Computed properties of Al3B3N4Sb2 (Amm2)

Al3B3N4Sb2 was built from Al3B3N4P2 (Amm2; itself made from BN by substitution) by replacing P by Sb.

The geometry is from PBE+D3(BJ) (VASP, 520 eV cutoff) under symmetry constraints.

Computing times, on virtual CPUs of a shared server
Method | k-points | One run
PBE+D3(BJ) (VASP) | 11×11×5 | 4.4 min on 2 CPUs
One run is the wall time to compute the 12-atom cell from scratch, at fixed geometry with those k-points, plus any analysis of its bands, orbitals and charges, which differs between methods.

The cell's proportions changed by 27% as it relaxed. A machine-learned potential finds that this structure, once disturbed, distorts and gains at least 278 meV per atom. The density of states is a broadened average over interpolated bands, and can be 20% or more from the value at the Fermi level itself.

{"space_group": "Amm2 (No. 38)", "abc_angstrom": [5.715, 3.038, 18.686], "angles": [90, 90, 90], "sites": [["B", "2a", 0, 0, 0.0548], ["B", "2a", 0, 0, 0.67], ["B", "2b", 0.5, 0, 0.4771], ["N", "2a", 0, 0, 0.1298], ["N", "2b", 0.5, 0, 0.5522], ["N", "2a", 0, 0, 0.7445], ["N", "2b", 0.5, 0, 0.199], ["Al", "2b", 0.5, 0, 0.1039], ["Al", "2b", 0.5, 0, 0.7475], ["Al", "2a", 0, 0, 0.3043], ["Sb", "2a", 0, 0, 0.4657], ["Sb", "2b", 0.5, 0, 0.8842]]}

Formation energy (eV/atom): PBE+D3(BJ) gives −0.096
Volume per atom (Å³): PBE+D3(BJ) gives 13.52
Density of states within 0.4 eV of E_F (states/eV per atom): PBE+D3(BJ) gives 0.22

It has no band gap in PBE+D3(BJ).